Crystal record: Au6SbAsO8 (P23)

Au6SbAsO8 was modelled from Ag3PO4 (P-43n) by replacing P by As, then replacing 50% of the As by Sb in an ordered pattern, then replacing Ag by Au.

We optimised the atoms and lattice with plane-wave r2SCAN in VASP, keeping the symmetry. For comparison we relaxed it with PBEsol (Quantum ESPRESSO), the machine-learned potential MACE-MPA-0 and SCAN (VASP).

Computing times, on virtual CPUs of a shared Intel Xeon server
Method | k-points | One run
r2SCAN (VASP) | 5×5×5 | not given
r2SCAN (GPAW) | 5×5×5 | 8.9 min on 8 CPUs
PBEsol (Quantum ESPRESSO) | 5×5×5 | not given
SCAN (VASP) | 5×5×5 | not given
HSE06 (VASP) | 3×3×3 | not given
MACE-MPA-0 | n/a | under 1 s on 1 CPU
One run is the wall time to compute the 16-atom cell from scratch, at fixed geometry with those k-points, plus any analysis of its bands, orbitals and charges, which differs between methods.

A machine-learned potential finds that this structure, once disturbed, distorts and gains at least 144 meV per atom. The density of states is a broadened average over interpolated bands, and can be 20% or more from the value at the Fermi level itself.

The crystal is cubic (P23). Its primitive cell in extended XYZ format, in Å:
16
Lattice="6.1709 0 0 0 6.1709 0 0 0 6.1709" pbc="T T T"
O 5.18 5.18 5.18
O 4.316 1.855 4.316
O 1.855 4.316 4.316
O 4.316 4.316 1.855
O 1.855 1.855 1.855
O 0.991 0.991 5.18
O 0.991 5.18 0.991
O 5.18 0.991 0.991
Sb 3.085 3.085 3.085
As 0 0 0
Au 0 3.085 1.694
Au 0 3.085 4.477
Au 4.477 0 3.085
Au 3.085 1.694 0
Au 1.694 0 3.085
Au 3.085 4.477 0

At 0 K, MACE-MPA-0 finds it unstable, with imaginary vibration at the zone centre (down to 132i cm⁻¹).

Formation energy (eV/atom): r2SCAN gives −0.244, PBEsol gives −0.157, MACE-MPA-0 gives −0.301, SCAN gives −0.226
Volume per atom (Å³): r2SCAN gives 14.69, PBEsol gives 14.36, MACE-MPA-0 gives 15.53, SCAN gives 14.47
Density of states within 0.4 eV of E_F (states/eV per atom): r2SCAN gives 0.46, PBEsol gives 0.42, SCAN gives 0.39

It has no band gap in r2SCAN, and the states at the Fermi level are mainly Au d and O p.